Relaxed structures: Ca6Pt5Au

One point defect at a time was put into Ca6Pt5Au: Ca vacancy (next to 2 Au, 6 Ca and 6 Pt); O interstitial. The perfect cell has 24 atoms. Its lattice was held, and the atoms relaxed.

Ca6Pt5Au (Immm), relaxed in PBEsol:
{"group": "Immm", "cell": {"a": 4.884, "b": 6.909, "c": 14.664}, "sites": [["Au", "2c", 0, 0, 0.5], ["Ca", "4g", 0, 0.2432, 0], ["Ca", "8l", 0, 0.2534, 0.3302], ["Pt", "2b", 0, 0.5, 0.5], ["Pt", "4i", 0, 0, 0.1661], ["Pt", "4j", 0, 0.5, 0.1637]]}

A neutral Ca vacancy (next to 2 Au, 6 Ca and 6 Pt) in Ca6Pt5Au (Immm), 24-atom cell, relaxed in r2SCAN:
23
Lattice="4.9336 6.9778 0 4.9336 -6.9778 0 -2.4668 -3.4889 -7.4056" pbc="T T T"
Ca -0.235 -1.859 -5.24
Ca 5.178 -1.693 -5.227
Pt 2.433 -3.73 -5.121
Pt 2.455 0.2 -5.134
Ca 4.929 -5.196 -4.916
Pt 2.505 -6.784 -4.628
Ca 4.928 1.731 -4.56
Pt 2.449 3.285 -4.555
Pt -0.018 -0.204 -2.85
Pt 4.972 -3.295 -2.778
Ca 2.461 -1.758 -2.845
Ca 7.396 -1.707 -2.49
Pt 4.9 -0.241 -2.284
Pt 4.922 3.689 -2.272
Ca 2.711 -5.181 -2.179
Ca 2.232 1.629 -2.166
Ca 4.916 -2.42 0
Pt 2.901 -0.361 0
Pt 7.009 -0.253 0
Ca 4.944 1.638 0
Au 2.997 3.786 0
Au 6.862 3.887 0
Ca 4.957 6.162 0

A neutral Ca vacancy (next to 2 Au, 6 Ca and 6 Pt) in Ca6Pt5Au (Immm), 24-atom cell, relaxed in PBEsol:
23
Lattice="4.8844 6.9086 0 4.8844 -6.9086 0 -2.4422 -3.4543 -7.3322" pbc="T T T"
Ca -0.221 -1.843 -5.196
Ca 5.115 -1.673 -5.183
Pt 2.415 -3.701 -5.084
Pt 2.425 0.213 -5.069
Ca 4.879 -5.146 -4.869
Pt 2.482 -6.719 -4.566
Ca 4.883 1.709 -4.516
Pt 2.429 3.248 -4.5
Pt 4.924 -3.264 -2.766
Ca 2.441 -1.745 -2.816
Pt -0.013 -0.206 -2.832
Ca 7.321 -1.692 -2.463
Pt 4.867 3.667 -2.263
Pt 4.857 -0.247 -2.248
Ca 2.672 -5.127 -2.149
Ca 2.221 1.612 -2.136
Ca 4.869 -2.454 0
Pt 2.908 -0.382 0
Pt 6.897 -0.273 0
Ca 4.893 1.639 0
Au 2.994 3.776 0
Au 6.76 3.875 0
Ca 4.902 6.146 0

A neutral O interstitial in Ca6Pt5Au (Immm), 24-atom cell, relaxed in r2SCAN:
25
Lattice="4.9336 6.9778 0 4.9336 -6.9778 0 -2.4668 -3.4889 -7.4056" pbc="T T T"
Ca 2.305 -1.872 -7.398
Ca 2.254 1.929 -7.38
Pt -0.236 -3.509 -7.325
Au 4.429 0.13 -7.195
Pt 2.396 -6.917 -4.959
Ca 4.886 -5.307 -4.992
Pt 2.468 -3.572 -5.028
Ca 4.896 -1.726 -4.97
Pt 2.427 -0.05 -5.001
Pt 7.341 -3.448 -4.873
Ca -0.014 -1.775 -4.878
Ca 4.913 1.827 -4.808
Pt 5.435 -3.513 -2.881
Ca 2.558 -5.139 -2.456
Ca 2.549 -1.855 -2.506
Ca 7.508 -1.612 -2.527
Pt 0.136 -0.021 -2.491
Pt 5.053 -0.003 -2.458
Ca 2.562 1.581 -2.535
Pt 4.95 3.519 -2.307
O 3.913 -3.505 -1.468
Ca 4.779 -5.164 -0.08
Au 7.336 -3.535 -0.102
Ca 4.767 -1.83 -0.095
Pt 7.169 0.012 -0.032

A neutral O interstitial in Ca6Pt5Au (Immm), 24-atom cell, relaxed in PBEsol:
25
Lattice="4.8844 6.9086 0 4.8844 -6.9086 0 -2.4422 -3.4543 -7.3322" pbc="T T T"
Pt -0.237 -3.48 -7.265
Ca 2.223 1.905 -7.308
Au 4.384 0.122 -7.133
Pt 2.447 -3.533 -4.985
Pt 2.411 -0.042 -4.958
Pt 2.372 -6.85 -4.898
Ca 4.84 -5.254 -4.942
Ca 4.848 -1.711 -4.918
Pt 7.269 -3.416 -4.826
Ca -0.016 -1.756 -4.839
Ca 4.863 1.81 -4.768
Pt 5.369 -3.481 -2.828
Ca 2.53 -1.829 -2.485
Ca 7.441 -1.602 -2.497
Pt 0.154 -0.02 -2.47
Ca 2.55 1.572 -2.507
Ca 2.533 -5.093 -2.435
Pt 5.024 -0.005 -2.443
Pt 4.907 3.489 -2.293
O 3.849 -3.47 -1.428
Ca 4.727 -5.118 -0.07
Au 7.252 -3.5 -0.106
Ca 4.719 -1.807 -0.089
Pt 7.087 0.012 -0.026
Ca 4.715 1.605 0
